Computed properties of Y4PAsBiSb (P2/m)

This crystal was built from Sc4PAsSb2 (P2/m) by replacing 50% of the Sb by Bi in an ordered pattern, then replacing Sc by Y.

We optimised the atoms and lattice with plane-wave r2SCAN, keeping the symmetry. For comparison we relaxed it with the hybrid HSE06, PBEsol and the machine-learned potential MACE-MPA-0.

Computing times, on virtual CPUs of a shared AMD EPYC server
Method | k-points | One run
r2SCAN | 6×9×5 | 86 s on 1 CPU
PBEsol | 6×9×5 | 67 s on 1 CPU
r2SCAN+SOC | 6×9×5 | 69 s on 4 CPUs
HSE06 | 5×7×4 | 58 s on 4 CPUs
MACE-MPA-0 | n/a | under 1 s on 1 CPU
One run is the wall time to compute the 8-atom cell from scratch, at fixed geometry with those k-points, plus any analysis of its bands, orbitals and charges, which differs between methods.

The formation energy's elemental references include orthorhombic P. HSE06 tends to make a metal's bands too wide and its moments too large, so a GGA is often nearer to measurement. The density of states is a broadened average over interpolated bands, and can be 20% or more from the value at the Fermi level itself.

data_Y4PAsBiSb
_symmetry_space_group_name_H-M 'P2/m'
_symmetry_Int_Tables_number 10
_cell_length_a 7.313
_cell_length_b 4.219
_cell_length_c 7.423
_cell_angle_alpha 90
_cell_angle_beta 109.14
_cell_angle_gamma 90
loop_
_atom_site_label
_atom_site_fract_x
_atom_site_fract_y
_atom_site_fract_z
P1 0.5 0 0.5
Y1 0.2482 0 0.7292
Y2 0.2633 0.5 0.2745
As1 0 0.5 0.5
Bi1 0 0 0
Sb1 0.5 0.5 0

Formation energy (eV/atom): r2SCAN gives −1.537, HSE06 gives −1.525, PBEsol gives −1.335, MACE-MPA-0 gives −1.289
Volume per atom (Å³): r2SCAN gives 27.04, HSE06 gives 26.83, PBEsol gives 25.93, MACE-MPA-0 gives 27.06
Bulk modulus (GPa): HSE06 gives 72, PBEsol gives 74, MACE-MPA-0 gives 66
Density of states at E_F (states/eV per atom): r2SCAN gives 0.12, HSE06 gives 0.09, PBEsol gives 0.18
Shear modulus (GPa): HSE06 gives 46, PBEsol gives 43, MACE-MPA-0 gives 39
Debye temperature from elasticity (K): HSE06 gives 303, PBEsol gives 291, MACE-MPA-0 gives 280

It has no band gap in r2SCAN. It has none in HSE06 either.

At 0 K, r2SCAN finds no imaginary vibration at the zone centre.